Relaxed structures: PdAl4Si

Films of PdAl4Si with (11-20) faces were cut to different thicknesses. Each has the bulk's composition, and bare surfaces. Indices refer to the conventional cell of the ordered crystal (R-3m). The in-plane lattice was held at the bulk's, and all atoms relaxed.

PdAl4Si (R-3m), relaxed in r2SCAN (VASP):
{"group": "R-3m", "cell": {"a": 4.222, "c": 20.336}, "sites": [["Al", "6c", 0, 0, 0.1212], ["Al", "6c", 0, 0, 0.3695], ["Pd", "3a", 0, 0, 0], ["Si", "3b", 0, 0, 0.5]]}

PdAl4Si (R-3m), relaxed in PBEsol (Quantum ESPRESSO):
{"group": "R-3m", "cell": {"a": 4.229, "c": 20.211}, "sites": [["Al", "6c", 0, 0, 0.1221], ["Al", "6c", 0, 0, 0.3695], ["Pd", "3a", 0, 0, 0], ["Si", "3b", 0, 0, 0.5]]}

The (11-20) surface of PdAl4Si (R-3m), 4.2 Å film, relaxed in r2SCAN (VASP):
12
Lattice="7.2048 0.0189 0 -2.4917 6.8744 0 0 0 15.1144" pbc="T T F"
Si 3.602 0.009 6.298
Al 3.509 2.7 6.512
Al 1.204 4.193 6.512
Al 5.865 0.98 6.656
Pd -1.246 3.437 6.673
Al -1.152 5.913 6.656
Pd 0 0 8.441
Al 0.094 2.476 8.458
Al 4.619 4.417 8.458
Al 2.45 0.756 8.603
Al 2.263 6.138 8.603
Si 2.357 3.447 8.817

The (11-20) surface of PdAl4Si (R-3m), 4.2 Å film, relaxed in PBEsol (Quantum ESPRESSO):
12
Lattice="7.1657 0.0005 0 -2.4958 6.8857 0 0 0 15.1144" pbc="T T F"
Si 3.583 0 6.291
Al 3.493 2.68 6.536
Al 1.177 4.206 6.536
Al 5.877 0.959 6.615
Al -1.207 5.927 6.615
Pd -1.248 3.443 6.661
Pd 0 0 8.453
Al 0.04 2.484 8.499
Al 4.629 4.402 8.499
Al 2.424 0.763 8.578
Al 2.245 6.123 8.578
Si 2.335 3.443 8.824

The (11-20) surface of PdAl4Si (R-3m), 6.3 Å film, relaxed in r2SCAN (VASP):
18
Lattice="7.2048 0.0189 0 -2.4917 6.8744 0 0 0 17.2288" pbc="T T F"
Si 3.602 0.009 6.469
Al 3.588 2.701 6.451
Al 1.125 4.192 6.451
Al 5.984 0.954 6.609
Pd -1.246 3.437 6.581
Al -1.271 5.939 6.609
Pd 0 0 8.614
Al 2.416 0.825 8.614
Al -0.082 2.603 8.614
Si 2.357 3.447 8.614
Al 4.795 4.29 8.614
Al 2.297 6.069 8.614
Al 5.984 0.954 10.619
Pd -1.246 3.437 10.648
Al -1.271 5.939 10.619
Si 3.602 0.009 10.76
Al 3.588 2.701 10.777
Al 1.125 4.192 10.777

The (11-20) surface of PdAl4Si (R-3m), 6.3 Å film, relaxed in PBEsol (Quantum ESPRESSO):
18
Lattice="7.1657 0.0005 0 -2.4958 6.8857 0 0 0 17.2288" pbc="T T F"
Si 3.583 0 6.456
Al 3.554 2.676 6.458
Al 1.116 4.21 6.458
Al 5.963 0.94 6.603
Pd -1.248 3.443 6.582
Al -1.293 5.946 6.603
Pd 0 0 8.614
Al 2.41 0.831 8.614
Al -0.088 2.599 8.614
Si 2.335 3.443 8.614
Al 4.758 4.288 8.614
Al 2.26 6.055 8.614
Al 5.963 0.94 10.626
Pd -1.248 3.443 10.647
Al -1.293 5.946 10.626
Si 3.583 0 10.773
Al 3.554 2.676 10.771
Al 1.116 4.21 10.771

The (11-20) surface of PdAl4Si (R-3m), 8.5 Å film, relaxed in r2SCAN (VASP):
24
Lattice="7.2048 0.0189 0 -2.4917 6.8744 0 0 0 19.3432" pbc="T T F"
Si 3.602 0.009 6.383
Al 3.569 2.765 6.483
Al 1.144 4.129 6.483
Al 5.95 0.988 6.589
Pd -1.246 3.437 6.646
Al -1.237 5.905 6.589
Pd 0 0 8.549
Al 2.372 0.832 8.486
Al 2.341 6.061 8.486
Al -0.097 2.587 8.672
Al 4.811 4.306 8.672
Si 2.357 3.447 8.758
Si 3.602 0.009 10.586
Al 6.056 0.869 10.672
Al -1.343 6.025 10.672
Pd -1.246 3.437 10.794
Al 3.586 2.624 10.857
Al 1.127 4.269 10.857
Pd 0 0 12.697
Al 0.009 2.468 12.755
Al 4.704 4.425 12.755
Al 2.39 0.691 12.86
Al 2.323 6.202 12.86
Si 2.357 3.447 12.96

The (11-20) surface of PdAl4Si (R-3m), 8.5 Å film, relaxed in PBEsol (Quantum ESPRESSO):
24
Lattice="7.1657 0.0005 0 -2.4958 6.8857 0 0 0 19.3432" pbc="T T F"
Si 3.583 0 6.337
Al 3.539 2.742 6.491
Al 1.131 4.144 6.491
Al 5.944 0.969 6.565
Pd -1.248 3.443 6.646
Al -1.274 5.917 6.565
Pd 0 0 8.548
Al 2.369 0.831 8.468
Al 2.301 6.055 8.468
Al -0.103 2.586 8.674
Al 4.773 4.3 8.674
Si 2.335 3.443 8.766
Si 3.583 0 10.577
Al 6.021 0.857 10.669
Al -1.351 6.029 10.669
Pd -1.248 3.443 10.795
Al 3.549 2.612 10.875
Al 1.121 4.274 10.875
Pd 0 0 12.697
Al -0.027 2.474 12.778
Al 4.697 4.412 12.778
Al 2.379 0.701 12.852
Al 2.291 6.185 12.852
Si 2.335 3.443 13.006
